Computed properties of In6Ga2NAs7 (P1)

In6Ga2NAs7 was derived from Ga8NAs7 (R3; itself made from GaAs by substitution) by replacing 75% of the Ga by In in an ordered pattern.

We optimised the atoms and lattice with plane-wave r2SCAN in VASP. For comparison we relaxed it with PBEsol (VASP) and the machine-learned potential PET-OMat-S.

Computing times, on virtual CPUs of a shared Intel Xeon server
Method | k-points | One run
r2SCAN (VASP) | 4×4×4 | 4.3 min on 16 CPUs
PBEsol (VASP) | 4×4×4 | 3.2 min on 8 CPUs
HSE06 (VASP) | 2×2×2 | 5.5 min on 16 CPUs
PET-OMat-S | n/a | under 1 s on 1 CPU
One run is the wall time to compute the 16-atom cell from scratch, at fixed geometry with those k-points, plus any analysis of its bands, orbitals and charges, which differs between methods.

The crystal is triclinic (P1). Its primitive cell in POSCAR format:
In6Ga2NAs7
1.0
5.1509 2.9253 4.2097
-5.0807 2.8975 4.1443
0.0108 -5.7664 4.1378
N In Ga As
1 6 2 7
Direct
0.1708 0.1402 0.1484
0.3359 0.3272 0.334
0.1535 0.6609 0.8189
0.8162 0.1594 0.6647
0.6605 0.8174 0.1632
0.6388 0.6515 0.6457
0.9025 0.3198 0.145
0.1641 0.8985 0.3025
0.3085 0.1482 0.8946
0.3517 0.8971 0.6257
0.6098 0.3571 0.8878
0.9037 0.6426 0.3639
0.8532 0.8537 0.8566
0.6514 0.1403 0.3421
0.3378 0.654 0.1453
0.1416 0.3321 0.6614

Ga has 3 As at 2.43 to 2.68 and 1 N at 2.04 to 2.05 Å.

Property | r2SCAN | PBEsol | PET-OMat-S
Band gap (eV) | 0.06 | 0.09 | n/a
Formation energy (eV/atom) | −0.163 | −0.046 | −0.048
Volume per atom (Å³) | 23.11 | 22.60 | 23.90
Bulk modulus (GPa) | n/a | n/a | 51

The r2SCAN gap is so narrow that the bands may be crossed or inverted. The tight-binding model GFN1-xTB has no result, as it failed a test of convergence.

At 0 K, PET-OMat-S finds no imaginary vibration at the zone centre. Its r2SCAN energy of mixing from Ga8NAs7 and In8NAs7 in the R3 structure is +32 meV/atom.